Relaxed structures: Ti5W

In Ti5W, a fraction x of the Ti atoms was replaced by Hf. Every composition used one cell of 6 atoms with 5 of these sites, and the atoms and the lattice relaxed.

Ti5W (Cmmm), relaxed in r2SCAN (our DFT code):
{"group": "Cmmm", "cell": {"a": 4.561, "b": 14.107, "c": 3.169}, "sites": [["Ti", "2a", 0, 0, 0], ["Ti", "4i", 0, 0.3543, 0], ["Ti", "4j", 0, 0.1787, 0.5], ["W", "2c", 0, 0.5, 0.5]]}

Ti5W (Cmmm), relaxed in LDA (VASP):
{"group": "Cmmm", "cell": {"a": 4.469, "b": 13.681, "c": 3.111}, "sites": [["Ti", "2a", 0, 0, 0], ["Ti", "4i", 0, 0.3504, 0], ["Ti", "4j", 0, 0.1755, 0.5], ["W", "2c", 0, 0.5, 0.5]]}

Ti5W (Cmmm), relaxed in r2SCAN+SOC (our DFT code):
{"group": "Cmmm", "cell": {"a": 4.56, "b": 14.105, "c": 3.168}, "sites": [["Ti", "2a", 0, 0, 0], ["Ti", "4i", 0, 0.3541, 0], ["Ti", "4j", 0, 0.1785, 0.5], ["W", "2c", 0, 0.5, 0.5]]}

Ti5W (Cmmm), relaxed in r2SCAN-L (VASP):
{"group": "Cmmm", "cell": {"a": 4.577, "b": 14.071, "c": 3.169}, "sites": [["Ti", "2a", 0, 0, 0], ["Ti", "4i", 0, 0.3529, 0], ["Ti", "4j", 0, 0.1781, 0.5], ["W", "2c", 0, 0.5, 0.5]]}

Ti5W (Cmmm), relaxed in HSE06 (our DFT code):
{"group": "Cmmm", "cell": {"a": 4.534, "b": 14.119, "c": 3.181}, "sites": [["Ti", "2a", 0, 0, 0], ["Ti", "4i", 0, 0.356, 0], ["Ti", "4j", 0, 0.1802, 0.5], ["W", "2c", 0, 0.5, 0.5]]}

Ti5W (Cmmm), relaxed in HISS (our DFT code):
{"group": "Cmmm", "cell": {"a": 4.539, "b": 14.037, "c": 3.187}, "sites": [["Ti", "2a", 0, 0, 0], ["Ti", "4i", 0, 0.3558, 0], ["Ti", "4j", 0, 0.1799, 0.5], ["W", "2c", 0, 0.5, 0.5]]}

Ti5W (Cmmm), relaxed in WC (SIESTA):
{"group": "Cmmm", "cell": {"a": 4.522, "b": 13.856, "c": 3.152}, "sites": [["Ti", "2a", 0, 0, 0], ["Ti", "4i", 0, 0.3509, 0], ["Ti", "4j", 0, 0.176, 0.5], ["W", "2c", 0, 0.5, 0.5]]}

HfTi4W (Cmmm), relaxed in PBEsol (our DFT code):
{"group": "Cmmm", "cell": {"a": 4.636, "b": 14.125, "c": 3.175}, "sites": [["Hf", "2a", 0, 0, 0], ["Ti", "4i", 0, 0.3522, 0], ["Ti", "4j", 0, 0.1822, 0.5], ["W", "2c", 0, 0.5, 0.5]]}

HfTi4W (Cmmm), relaxed in r2SCAN+SOC (our DFT code):
{"group": "Cmmm", "cell": {"a": 4.679, "b": 14.337, "c": 3.203}, "sites": [["Hf", "2a", 0, 0, 0], ["Ti", "4i", 0, 0.3542, 0], ["Ti", "4j", 0, 0.183, 0.5], ["W", "2c", 0, 0.5, 0.5]]}

HfTi4W (Cmmm), relaxed in r2SCAN-L (VASP):
{"group": "Cmmm", "cell": {"a": 4.688, "b": 14.336, "c": 3.206}, "sites": [["Hf", "2a", 0, 0, 0], ["Ti", "4i", 0, 0.3534, 0], ["Ti", "4j", 0, 0.1831, 0.5], ["W", "2c", 0, 0.5, 0.5]]}

HfTi4W (Cmmm), relaxed in HSE06 (our DFT code):
{"group": "Cmmm", "cell": {"a": 4.68, "b": 14.377, "c": 3.202}, "sites": [["Hf", "2a", 0, 0, 0], ["Ti", "4i", 0, 0.3557, 0], ["Ti", "4j", 0, 0.1844, 0.5], ["W", "2c", 0, 0.5, 0.5]]}

HfTi4W (Cmmm), relaxed in HISS (our DFT code):
{"group": "Cmmm", "cell": {"a": 4.686, "b": 14.331, "c": 3.202}, "sites": [["Hf", "2a", 0, 0, 0], ["Ti", "4i", 0, 0.3556, 0], ["Ti", "4j", 0, 0.1839, 0.5], ["W", "2c", 0, 0.5, 0.5]]}

HfTi4W (Cmmm), relaxed in WC (SIESTA):
{"group": "Cmmm", "cell": {"a": 4.633, "b": 14.107, "c": 3.187}, "sites": [["Hf", "2a", 0, 0, 0], ["Ti", "4i", 0, 0.3513, 0], ["Ti", "4j", 0, 0.1816, 0.5], ["W", "2c", 0, 0.5, 0.5]]}

Hf3Ti2W (Cmmm), unstable to distortion according to a learned potential, relaxed in PBEsol (our DFT code):
{"group": "Cmmm", "cell": {"a": 4.732, "b": 14.47, "c": 3.297}, "sites": [["Hf", "2a", 0, 0, 0], ["Hf", "4i", 0, 0.3477, 0], ["Ti", "4j", 0, 0.1784, 0.5], ["W", "2c", 0, 0.5, 0.5]]}

Hf3Ti2W (Cmmm), unstable to distortion according to a learned potential, relaxed in LDA (VASP):
{"group": "Cmmm", "cell": {"a": 4.686, "b": 14.198, "c": 3.265}, "sites": [["Hf", "2a", 0, 0, 0], ["Hf", "4i", 0, 0.345, 0], ["Ti", "4j", 0, 0.1767, 0.5], ["W", "2c", 0, 0.5, 0.5]]}

Hf3Ti2W (Cmmm), unstable to distortion according to a learned potential, relaxed in r2SCAN+SOC (our DFT code):
{"group": "Cmmm", "cell": {"a": 4.772, "b": 14.765, "c": 3.317}, "sites": [["Hf", "2a", 0, 0, 0], ["Hf", "4i", 0, 0.3509, 0], ["Ti", "4j", 0, 0.1809, 0.5], ["W", "2c", 0, 0.5, 0.5]]}

Hf3Ti2W (Cmmm), unstable to distortion according to a learned potential, relaxed in r2SCAN-L (VASP):
{"group": "Cmmm", "cell": {"a": 4.785, "b": 14.738, "c": 3.329}, "sites": [["Hf", "2a", 0, 0, 0], ["Hf", "4i", 0, 0.3502, 0], ["Ti", "4j", 0, 0.1802, 0.5], ["W", "2c", 0, 0.5, 0.5]]}

Hf3Ti2W (Cmmm), unstable to distortion according to a learned potential, relaxed in HSE06 (our DFT code):
{"group": "Cmmm", "cell": {"a": 4.769, "b": 14.936, "c": 3.327}, "sites": [["Hf", "2a", 0, 0, 0], ["Hf", "4i", 0, 0.3535, 0], ["Ti", "4j", 0, 0.1838, 0.5], ["W", "2c", 0, 0.5, 0.5]]}

Hf3Ti2W (Cmmm), unstable to distortion according to a learned potential, relaxed in HISS (our DFT code):
{"group": "Cmmm", "cell": {"a": 4.794, "b": 14.891, "c": 3.323}, "sites": [["Hf", "2a", 0, 0, 0], ["Hf", "4i", 0, 0.3535, 0], ["Ti", "4j", 0, 0.1832, 0.5], ["W", "2c", 0, 0.5, 0.5]]}

Hf3Ti2W (Cmmm), unstable to distortion according to a learned potential, relaxed in WC (SIESTA):
{"group": "Cmmm", "cell": {"a": 4.737, "b": 14.44, "c": 3.302}, "sites": [["Hf", "2a", 0, 0, 0], ["Hf", "4i", 0, 0.3472, 0], ["Ti", "4j", 0, 0.178, 0.5], ["W", "2c", 0, 0.5, 0.5]]}

Hf4TiW (Amm2), relaxed in PBEsol (our DFT code):
{"group": "Amm2", "cell": {"a": 3.311, "b": 4.792, "c": 14.909}, "sites": [["Hf", "2a", 0, 0, 0.3548], ["Hf", "2a", 0, 0, 0.6463], ["Hf", "2a", 0, 0, 0.9974], ["Hf", "2b", 0.5, 0, 0.1812], ["Ti", "2b", 0.5, 0, 0.8199], ["W", "2b", 0.5, 0, 0.5005]]}

Hf4TiW (Amm2), relaxed in r2SCAN+SOC (our DFT code):
{"group": "Amm2", "cell": {"a": 3.348, "b": 4.833, "c": 15.084}, "sites": [["Hf", "2a", 0, 0, 0.3563], ["Hf", "2a", 0, 0, 0.6444], ["Hf", "2a", 0, 0, 0.9978], ["Hf", "2b", 0.5, 0, 0.1822], ["Ti", "2b", 0.5, 0, 0.8189], ["W", "2b", 0.5, 0, 0.5004]]}

Hf4TiW (Amm2), relaxed in r2SCAN-L (VASP):
{"group": "Amm2", "cell": {"a": 3.353, "b": 4.849, "c": 15.092}, "sites": [["Hf", "2a", 0, 0, 0.3561], ["Hf", "2a", 0, 0, 0.6449], ["Hf", "2a", 0, 0, 0.9977], ["Hf", "2b", 0.5, 0, 0.182], ["Ti", "2b", 0.5, 0, 0.8189], ["W", "2b", 0.5, 0, 0.5005]]}

Hf4TiW (Amm2), relaxed in HSE06 (our DFT code):
{"group": "Amm2", "cell": {"a": 3.367, "b": 4.85, "c": 15.17}, "sites": [["Hf", "2a", 0, 0, 0.3578], ["Hf", "2a", 0, 0, 0.6424], ["Hf", "2a", 0, 0, 0.9977], ["Hf", "2b", 0.5, 0, 0.1836], ["Ti", "2b", 0.5, 0, 0.8183], ["W", "2b", 0.5, 0, 0.5001]]}

Hf4TiW (Amm2), relaxed in HISS (our DFT code):
{"group": "Amm2", "cell": {"a": 3.368, "b": 4.869, "c": 15.139}, "sites": [["Hf", "2a", 0, 0, 0.3579], ["Hf", "2a", 0, 0, 0.6423], ["Hf", "2a", 0, 0, 0.9981], ["Hf", "2b", 0.5, 0, 0.1831], ["Ti", "2b", 0.5, 0, 0.8185], ["W", "2b", 0.5, 0, 0.5001]]}

Hf4TiW (Amm2), relaxed in WC (SIESTA):
{"group": "Amm2", "cell": {"a": 3.316, "b": 4.8, "c": 14.883}, "sites": [["Hf", "2a", 0, 0, 0.3544], ["Hf", "2a", 0, 0, 0.6467], ["Hf", "2a", 0, 0, 0.9974], ["Hf", "2b", 0.5, 0, 0.1807], ["Ti", "2b", 0.5, 0, 0.8204], ["W", "2b", 0.5, 0, 0.5004]]}

Hf5W (Cmmm), relaxed in PBEsol (our DFT code):
{"group": "Cmmm", "cell": {"a": 4.856, "b": 15.168, "c": 3.335}, "sites": [["Hf", "2a", 0, 0, 0], ["Hf", "4i", 0, 0.358, 0], ["Hf", "4j", 0, 0.1807, 0.5], ["W", "2c", 0, 0.5, 0.5]]}

Hf5W (Cmmm), relaxed in LDA (VASP):
{"group": "Cmmm", "cell": {"a": 4.806, "b": 15.001, "c": 3.296}, "sites": [["Hf", "2a", 0, 0, 0], ["Hf", "4i", 0, 0.357, 0], ["Hf", "4j", 0, 0.1802, 0.5], ["W", "2c", 0, 0.5, 0.5]]}

Hf5W (Cmmm), relaxed in r2SCAN+SOC (our DFT code):
{"group": "Cmmm", "cell": {"a": 4.9, "b": 15.3, "c": 3.378}, "sites": [["Hf", "2a", 0, 0, 0], ["Hf", "4i", 0, 0.3592, 0], ["Hf", "4j", 0, 0.1811, 0.5], ["W", "2c", 0, 0.5, 0.5]]}

Hf5W (Cmmm), relaxed in r2SCAN-L (VASP):
{"group": "Cmmm", "cell": {"a": 4.915, "b": 15.309, "c": 3.381}, "sites": [["Hf", "2a", 0, 0, 0], ["Hf", "4i", 0, 0.3589, 0], ["Hf", "4j", 0, 0.1811, 0.5], ["W", "2c", 0, 0.5, 0.5]]}

Hf5W (Cmmm), relaxed in HSE06 (our DFT code):
{"group": "Cmmm", "cell": {"a": 4.921, "b": 15.401, "c": 3.403}, "sites": [["Hf", "2a", 0, 0, 0], ["Hf", "4i", 0, 0.3611, 0], ["Hf", "4j", 0, 0.1816, 0.5], ["W", "2c", 0, 0.5, 0.5]]}

Hf5W (Cmmm), relaxed in HISS (our DFT code):
{"group": "Cmmm", "cell": {"a": 4.937, "b": 15.367, "c": 3.411}, "sites": [["Hf", "2a", 0, 0, 0], ["Hf", "4i", 0, 0.3614, 0], ["Hf", "4j", 0, 0.1813, 0.5], ["W", "2c", 0, 0.5, 0.5]]}

Hf5W (Cmmm), relaxed in WC (SIESTA):
{"group": "Cmmm", "cell": {"a": 4.86, "b": 15.152, "c": 3.337}, "sites": [["Hf", "2a", 0, 0, 0], ["Hf", "4i", 0, 0.3576, 0], ["Hf", "4j", 0, 0.1805, 0.5], ["W", "2c", 0, 0.5, 0.5]]}
